Relaxed structures: BeCdHg4Zn2Te8

Hydrostatic pressure was applied to BeCdHg4Zn2Te8. The atoms and the lattice relaxed at each pressure.

BeCdHg4Zn2Te8 (Cm), at 1 GPa, relaxed in r2SCAN (VASP):
{"group": "Cm", "cell": {"a": 30.348, "b": 4.428, "c": 7.695, "beta": 104.62}, "sites": [["Be", "2a", 0.2455, 0.5, 0.4143], ["Cd", "2a", 0.2463, 0, 0.9179], ["Hg", "2a", 0.0013, 0.5, 0.171], ["Hg", "2a", 0.0096, 0, 0.6767], ["Hg", "2a", 0.3723, 0.5, 0.8563], ["Hg", "2a", 0.373, 0, 0.3832], ["Te", "2a", 0.0977, 0.5, 0.2627], ["Te", "2a", 0.1042, 0, 0.7724], ["Te", "2a", 0.2176, 0.5, 0.6879], ["Te", "2a", 0.2192, 0, 0.2471], ["Te", "2a", 0.3292, 0.5, 0.4908], ["Te", "2a", 0.3414, 0, 0.0096], ["Te", "2a", 0.4675, 0.5, 0.9603], ["Te", "2a", 0.468, 0, 0.4763], ["Zn", "2a", 0.1283, 0.5, 0.6194], ["Zn", "2a", 0.1288, 0, 0.1373]]}

BeCdHg4Zn2Te8 (Cm), at 1 GPa, relaxed in PBEsol (VASP):
{"group": "Cm", "cell": {"a": 30.056, "b": 4.395, "c": 7.629, "beta": 104.66}, "sites": [["Be", "2a", 0.2454, 0.5, 0.4138], ["Cd", "2a", 0.2461, 0, 0.918], ["Hg", "2a", 0.0014, 0.5, 0.1701], ["Hg", "2a", 0.0095, 0, 0.6767], ["Hg", "2a", 0.3719, 0.5, 0.858], ["Hg", "2a", 0.3732, 0, 0.3853], ["Te", "2a", 0.0978, 0.5, 0.2607], ["Te", "2a", 0.1043, 0, 0.7713], ["Te", "2a", 0.2177, 0.5, 0.6882], ["Te", "2a", 0.2197, 0, 0.2487], ["Te", "2a", 0.3293, 0.5, 0.4917], ["Te", "2a", 0.3413, 0, 0.0115], ["Te", "2a", 0.4673, 0.5, 0.9601], ["Te", "2a", 0.4683, 0, 0.4762], ["Zn", "2a", 0.1278, 0.5, 0.6176], ["Zn", "2a", 0.1291, 0, 0.1354]]}

BeCdHg4Zn2Te8 (Cm), at 2 GPa, relaxed in r2SCAN (VASP):
{"group": "Cm", "cell": {"a": 30.185, "b": 4.393, "c": 7.642, "beta": 104.63}, "sites": [["Be", "2a", 0.2452, 0.5, 0.4136], ["Cd", "2a", 0.2465, 0, 0.9188], ["Hg", "2a", 0.0012, 0.5, 0.1711], ["Hg", "2a", 0.0102, 0, 0.679], ["Hg", "2a", 0.3719, 0.5, 0.8543], ["Hg", "2a", 0.3737, 0, 0.3855], ["Te", "2a", 0.0975, 0.5, 0.2617], ["Te", "2a", 0.1046, 0, 0.7724], ["Te", "2a", 0.2176, 0.5, 0.6879], ["Te", "2a", 0.2191, 0, 0.2475], ["Te", "2a", 0.3288, 0.5, 0.4888], ["Te", "2a", 0.3415, 0, 0.0108], ["Te", "2a", 0.4671, 0.5, 0.9597], ["Te", "2a", 0.4683, 0, 0.4776], ["Zn", "2a", 0.1282, 0.5, 0.6183], ["Zn", "2a", 0.1288, 0, 0.1364]]}

BeCdHg4Zn2Te8 (Cm), at 2 GPa, relaxed in PBEsol (VASP):
{"group": "Cm", "cell": {"a": 29.895, "b": 4.362, "c": 7.575, "beta": 104.66}, "sites": [["Be", "2a", 0.2451, 0.5, 0.4128], ["Cd", "2a", 0.2461, 0, 0.9188], ["Hg", "2a", 0.0011, 0.5, 0.1697], ["Hg", "2a", 0.0103, 0, 0.6788], ["Hg", "2a", 0.3714, 0.5, 0.8554], ["Hg", "2a", 0.3738, 0, 0.3873], ["Te", "2a", 0.0975, 0.5, 0.2603], ["Te", "2a", 0.1049, 0, 0.7722], ["Te", "2a", 0.2177, 0.5, 0.688], ["Te", "2a", 0.2195, 0, 0.2491], ["Te", "2a", 0.3288, 0.5, 0.4888], ["Te", "2a", 0.3413, 0, 0.0123], ["Te", "2a", 0.4669, 0.5, 0.959], ["Te", "2a", 0.4687, 0, 0.4777], ["Zn", "2a", 0.1279, 0.5, 0.6172], ["Zn", "2a", 0.129, 0, 0.136]]}

BeCdHg4Zn2Te8 (Cm), at 4 GPa, relaxed in r2SCAN (VASP):
{"group": "Cm", "cell": {"a": 29.896, "b": 4.33, "c": 7.546, "beta": 104.61}, "sites": [["Be", "2a", 0.2556, 0, 0.9226], ["Cd", "2a", 0.253, 0.5, 0.4268], ["Hg", "2a", 0.1235, 0.5, 0.6434], ["Hg", "2a", 0.1312, 0, 0.1102], ["Hg", "2a", 0.4887, 0.5, 0.6635], ["Hg", "2a", 0.4989, 0, 0.1633], ["Te", "2a", 0.0298, 0.5, 0.5381], ["Te", "2a", 0.0352, 0, 0.0265], ["Te", "2a", 0.158, 0.5, 0.3335], ["Te", "2a", 0.1722, 0, 0.8257], ["Te", "2a", 0.2813, 0.5, 0.8102], ["Te", "2a", 0.2822, 0, 0.2522], ["Te", "2a", 0.3946, 0.5, 0.5624], ["Te", "2a", 0.4028, 0, 0.066], ["Zn", "2a", 0.3713, 0.5, 0.8783], ["Zn", "2a", 0.3717, 0, 0.3606]]}

BeCdHg4Zn2Te8 (Cm), at 4 GPa, relaxed in PBEsol (VASP):
{"group": "Cm", "cell": {"a": 29.6, "b": 4.307, "c": 7.464, "beta": 104.57}, "sites": [["Be", "2a", 0.2441, 0.5, 0.4104], ["Cd", "2a", 0.2471, 0, 0.9222], ["Hg", "2a", 0.0006, 0.5, 0.1661], ["Hg", "2a", 0.0118, 0, 0.6932], ["Hg", "2a", 0.367, 0.5, 0.8404], ["Hg", "2a", 0.3777, 0, 0.397], ["Te", "2a", 0.0968, 0.5, 0.2585], ["Te", "2a", 0.106, 0, 0.7731], ["Te", "2a", 0.2182, 0.5, 0.6893], ["Te", "2a", 0.2189, 0, 0.2499], ["Te", "2a", 0.3275, 0.5, 0.4723], ["Te", "2a", 0.3424, 0, 0.0165], ["Te", "2a", 0.4635, 0.5, 0.9583], ["Te", "2a", 0.4714, 0, 0.4841], ["Zn", "2a", 0.1283, 0.5, 0.616], ["Zn", "2a", 0.1287, 0, 0.1361]]}
